Relaxed structures: CaZn2Si2

One point defect at a time was put into CaZn2Si2: Si vacancy (4-fold site); Zn vacancy (5-fold site); Si interstitial. The perfect cell has 25 atoms. Its lattice was held, and the atoms relaxed.

A neutral Si vacancy (4-fold site) in CaZn2Si2 (Imm2), 25-atom cell, relaxed in PBE (GPAW):
24
Lattice="2.1838 -6.1295 -5.1672 -2.1838 6.1295 -5.1672 6.5513 2.0432 5.1672" pbc="T T T"
Zn -0.053 2.051 -7.804
Si 2.186 -0.008 -7.673
Si 0.048 -0.021 -6.35
Ca 2.213 -2.044 -5.196
Ca 2.184 2.043 -5.163
Zn 4.368 -4.086 -3.961
Zn 4.335 0.022 -3.966
Zn 0.033 4.065 -3.966
Zn 0.005 0 -3.945
Zn 4.363 4.086 -3.945
Zn 6.551 0 -2.667
Zn 2.112 -0.042 -2.597
Zn 2.255 4.128 -2.597
Si 4.365 -2.035 -2.506
Si -0.072 2.032 -2.487
Si 4.44 2.054 -2.487
Si 2.226 -2.072 -1.224
Si 6.504 -2.022 -1.182
Si 2.184 2.043 -1.23
Si 2.142 6.158 -1.224
Ca 4.365 4.098 -0.093
Ca 4.338 0 -0.029
Zn 4.421 2.036 2.531
Ca 6.554 2.032 5.074

A neutral Si interstitial in CaZn2Si2 (Imm2), 25-atom cell, relaxed in PBE (GPAW):
26
Lattice="2.1838 -6.1295 -5.1672 -2.1838 6.1295 -5.1672 6.5513 2.0432 5.1672" pbc="T T T"
Zn 0 2.122 -7.662
Si 2.022 0.062 -7.542
Ca 2.194 -2.064 -5.287
Ca 2.226 2.022 -5.271
Zn 4.368 0.079 -3.937
Zn -0.001 0.051 -3.787
Zn 0.001 4.193 -3.787
Zn 4.302 -4.008 -3.749
Zn 4.433 4.165 -3.749
Si 1.108 2.093 -2.691
Zn 2.328 -0.061 -2.541
Zn 6.407 0.218 -2.541
Zn 2.305 4.211 -2.513
Si 4.316 -1.921 -2.408
Si 4.419 2.078 -2.408
Si 2.184 6.208 -1.148
Si 2.271 -1.987 -1.011
Si 6.464 2.144 -1.011
Si 6.255 -1.905 -0.879
Si 2.48 2.062 -0.879
Ca -0.011 0.178 -0.12
Ca 4.325 4.265 -0.104
Ca 4.368 0.079 0.227
Si 5.443 4.194 2.477
Zn 4.246 2.076 2.654
Si 6.713 0.095 2.792
